Monoclinic TiSiC2 from first principles

The starting structure is that of SiC (P3m1), with half of the Si replaced by Ti in one ordered arrangement.

PBE: plane-wave DFT (VASP), gave the structure
HSEsol: hybrid DFT (VASP), at the PBE geometry
PET-OMat-S: machine-learned potential, relaxed for itself

Computing times, on virtual CPUs of a shared server
Method | k-points | One run
PBE (VASP) | 5×9×2 | 2 min on 4 CPUs
r2SCAN (VASP) | 5×9×2 | 2.4 min on 6 CPUs
HSEsol (VASP) | 3×5×1 | 6.5 min on 8 CPUs
PET-OMat-S | n/a | under 1 s on 1 CPU
One run is the wall time to compute the 20-atom cell from scratch, at fixed geometry with those k-points, plus any analysis of its bands, orbitals and charges, which differs between methods.

The HSEsol k-mesh misses a band edge, which was reached by a step of 0.18 eV along the PBE bands. The formation energy's elemental references include diamond-cubic C.

The crystal is monoclinic (Pm). Its primitive cell in fractional coordinates:
a, b, c = 5.678, 3.212, 12.968 Å; α, β, γ = 90°, 90.41°, 90°
C 0.0048 0 0.9404
C 0.168 0.5 0.3524
C 0.3217 0 0.1584
C 0.0167 0 0.5457
C 0.3084 0 0.7444
C 0.4998 0.5 0.9467
C 0.6672 0 0.3629
C 0.8532 0.5 0.1542
C 0.483 0.5 0.5532
C 0.8453 0.5 0.7539
Si 0.0025 0 0.3999
Si 0.0005 0 0.7964
Si 0.1716 0.5 0.2039
Si 0.3273 0 0.5987
Si 0.4988 0.5 0.4043
Ti 0.3308 0 0.9978
Ti 0.4942 0.5 0.792
Ti 0.8367 0.5 0.9949
Ti 0.6674 0 0.2022
Ti 0.8354 0.5 0.5977

Band gap (eV): PBE gives 1.20, HSEsol gives 1.97
Formation energy (eV/atom): PBE gives −0.139, PET-OMat-S gives −0.111
Volume per atom (Å³): PBE gives 11.83, PET-OMat-S gives 11.89
Bulk modulus (GPa): PET-OMat-S gives 176
Harmonic-mean hole mass (m_e): PBE gives 2.45

In PBE the gap is indirect; the valence edge is mainly C p and Ti d; the conduction edge is mainly Ti d.

At 0 K, PET-OMat-S finds no imaginary vibration in a supercell of 40 atoms.